Relaxed structures: BaLaO

One point defect at a time was put into BaLaO: O vacancy; La-on-Ba antisite. The perfect cell has 24 atoms. Its lattice was held, and the atoms relaxed.

A neutral O vacancy in BaLaO (P4/nmm), 24-atom cell, relaxed in r2SCAN:
{"group": "I-4m2", "cell": {"a": 8.415, "c": 27.349}, "sites": [["Ba", "8i", 0, 0.2501, 0.3204], ["Ba", "8i", 0, 0.2514, 0.8211], ["La", "8i", 0, 0.2493, 0.0416], ["La", "8i", 0, 0.2578, 0.5425], ["O", "2a", 0, 0, 0], ["O", "4f", 0, 0.5, 0.0019], ["O", "8g", 0.2484, 0.2484, 0.5]]}

A neutral O vacancy in BaLaO (P4/nmm), 24-atom cell, relaxed in PBEsol (doubtful: it relaxed to a cell whose proportions differ from the given one's by over 8%):
{"group": "I-4m2", "cell": {"a": 8.381, "c": 25.006}, "sites": [["Ba", "8i", 0, 0.2493, 0.8177], ["Ba", "8i", 0, 0.2537, 0.3181], ["La", "8i", 0, 0.2483, 0.5445], ["La", "8i", 0, 0.2582, 0.0446], ["O", "2b", 0, 0, 0.5], ["O", "4f", 0, 0.5, 0.5032], ["O", "8g", 0.2494, 0.2494, 0]]}

A neutral La-on-Ba antisite in BaLaO (P4/nmm), 24-atom cell, relaxed in r2SCAN:
{"group": "I4mm", "cell": {"a": 8.415, "c": 27.349}, "sites": [["Ba", "2a", 0, 0, 0.6795], ["Ba", "4b", 0, 0.5, 0.1796], ["Ba", "8c", 0.2461, 0.2461, 0.3171], ["La", "2a", 0, 0, 0.1759], ["La", "2a", 0, 0, 0.4612], ["La", "2a", 0, 0, 0.9587], ["La", "4b", 0, 0.5, 0.4595], ["La", "8c", 0.2479, 0.2479, 0.043], ["O", "8d", 0, 0.2492, 0.0001], ["O", "8d", 0, 0.2516, 0.5015]]}

A neutral La-on-Ba antisite in BaLaO (P4/nmm), 24-atom cell, relaxed in PBEsol (doubtful: it relaxed to a cell whose proportions differ from the given one's by over 8%):
{"group": "I4mm", "cell": {"a": 8.381, "c": 25.006}, "sites": [["Ba", "2a", 0, 0, 0.6826], ["Ba", "4b", 0, 0.5, 0.1831], ["Ba", "8c", 0.2437, 0.2437, 0.3127], ["La", "2a", 0, 0, 0.1805], ["La", "2a", 0, 0, 0.4594], ["La", "2a", 0, 0, 0.9558], ["La", "4b", 0, 0.5, 0.457], ["La", "8c", 0.2473, 0.2473, 0.0459], ["O", "8d", 0, 0.2491, 0.9996], ["O", "8d", 0, 0.2519, 0.502]]}
